Relaxed structures: WMoS4

The amount of Cl in WMoS4 was varied, by putting it in place of one S atom (next to 3 Mo) in cells of 54, 24 and 6 atoms. In each cell the atoms and the lattice relaxed.

Cl substituting for S (next to 3 Mo) in WMoS4 (P-6m2), 2.78% Cl, relaxed in r2SCAN+D3(BJ) (VASP):
{"group": "P3m1", "cell": {"a": 9.518, "c": 12.342}, "sites": [["Cl", "1a", 0, 0, 0.8662], ["Mo", "3d", 0.2215, 0.4429, 0.0008], ["Mo", "3d", 0.2273, 0.1137, 0.0003], ["Mo", "3d", 0.5555, 0.1111, 0], ["S", "1a", 0, 0, 0.1222], ["S", "1b", "1/3", "2/3", 0.1258], ["S", "1b", "1/3", "2/3", 0.8759], ["S", "1c", "2/3", "1/3", 0.126], ["S", "1c", "2/3", "1/3", 0.8744], ["S", "3d", 0.2222, 0.4444, 0.6265], ["S", "3d", 0.2222, 0.4444, 0.3736], ["S", "3d", 0.2223, 0.1111, 0.3736], ["S", "3d", 0.2224, 0.1112, 0.6263], ["S", "3d", 0.5555, 0.111, 0.6265], ["S", "3d", 0.5556, 0.1112, 0.3737], ["S", "6e", 0.3342, 0.0014, 0.1265], ["S", "6e", 0.3345, 0.0001, 0.8745], ["W", "1a", 0, 0, 0.4999], ["W", "1b", "1/3", "2/3", 0.5001], ["W", "1c", "2/3", "1/3", 0.5002], ["W", "6e", 0, 0.3334, 0.5]]}

Cl substituting for S (next to 3 Mo) in WMoS4 (P-6m2), 2.78% Cl, relaxed in rev-vdW-DF2 (VASP):
{"group": "P3m1", "cell": {"a": 9.501, "c": 12.352}, "sites": [["Cl", "1a", 0, 0, 0.8643], ["Mo", "3d", 0.2212, 0.4425, 0.0008], ["Mo", "3d", 0.2257, 0.1129, 0.0003], ["Mo", "3d", 0.5555, 0.111, 0.0001], ["S", "1a", 0, 0, 0.1247], ["S", "1b", "1/3", "2/3", 0.1272], ["S", "1b", "1/3", "2/3", 0.8744], ["S", "1c", "2/3", "1/3", 0.1277], ["S", "1c", "2/3", "1/3", 0.8729], ["S", "3d", 0.2222, 0.4444, 0.628], ["S", "3d", 0.2222, 0.4444, 0.3721], ["S", "3d", 0.2223, 0.1111, 0.372], ["S", "3d", 0.2224, 0.1112, 0.6278], ["S", "3d", 0.5555, 0.111, 0.628], ["S", "3d", 0.5556, 0.1112, 0.3721], ["S", "6e", 0.3339, 0.0016, 0.1281], ["S", "6e", 0.3344, 0.0001, 0.8728], ["W", "1a", 0, 0, 0.4999], ["W", "1b", "1/3", "2/3", 0.5001], ["W", "1c", "2/3", "1/3", 0.5001], ["W", "6e", 0.0001, 0.3334, 0.5]]}

Cl substituting for S (next to 3 Mo) in WMoS4 (P-6m2), 6.25% Cl, relaxed in r2SCAN+D3(BJ) (VASP):
{"group": "P3m1", "cell": {"a": 6.351, "c": 12.36}, "sites": [["Cl", "1a", 0, 0, 0.864], ["Mo", "1b", "1/3", "2/3", 0.0012], ["Mo", "3d", 0.3409, 0.1705, 0.0011], ["S", "1a", 0, 0, 0.1231], ["S", "1b", "1/3", "2/3", 0.3739], ["S", "1b", "1/3", "2/3", 0.6263], ["S", "3d", 0.0004, 0.5002, 0.8755], ["S", "3d", 0.3332, 0.1666, 0.3739], ["S", "3d", 0.3336, 0.1668, 0.6262], ["S", "3d", 0.5012, 0.0024, 0.127], ["W", "1a", 0, 0, 0.5002], ["W", "3d", 0.0001, 0.5001, 0.5001]]}

Cl substituting for S (next to 3 Mo) in WMoS4 (P-6m2), 6.25% Cl, relaxed in rev-vdW-DF2 (VASP):
{"group": "P3m1", "cell": {"a": 6.338, "c": 12.37}, "sites": [["Cl", "1a", 0, 0, 0.8624], ["Mo", "1b", "1/3", "2/3", 0.0015], ["Mo", "3d", 0.3375, 0.1688, 0.0012], ["S", "1a", 0, 0, 0.1259], ["S", "1b", "1/3", "2/3", 0.3722], ["S", "1b", "1/3", "2/3", 0.6277], ["S", "3d", 0.0013, 0.5006, 0.874], ["S", "3d", 0.3331, 0.1666, 0.3724], ["S", "3d", 0.3336, 0.1668, 0.6276], ["S", "3d", 0.5015, 0.003, 0.1282], ["W", "1a", 0, 0, 0.5001], ["W", "3d", 0.0002, 0.5001, 0.5]]}

Cl substituting for S (next to 3 Mo) in WMoS4 (P-6m2), 25% Cl, relaxed in r2SCAN+D3(BJ) (VASP):
6
Lattice="3.1563 0 0 -1.5781 2.7334 0 0 0 12.663" pbc="T T T"
Mo 0 0 0.119
S 0 1.822 1.637
S 0 0 4.741
W 0 1.822 6.308
S 0 0 7.874
Cl 0 1.822 10.979

Cl substituting for S (next to 3 Mo) in WMoS4 (P-6m2), 25% Cl, relaxed in rev-vdW-DF2 (VASP):
6
Lattice="3.1549 0 0 -1.5774 2.7322 0 0 0 12.6896" pbc="T T T"
Mo 0 0 0.121
S 0 1.821 1.659
S 0 0 4.731
W 0 1.821 6.315
S 0 0 7.899
Cl 0 1.821 10.999

Cl substituting for S (next to 3 Mo) in WMoS4 (P-6m2), 25% Cl, relaxed in LDA (Quantum ESPRESSO):
6
Lattice="3.1079 0 0 -1.554 2.6915 0 0 0 12.4217" pbc="T T T"
Mo 0 0 0.116
S 0 1.794 1.641
S 0 0 4.606
W 0 1.794 6.179
S 0 0 7.751
Cl 0 1.794 10.763
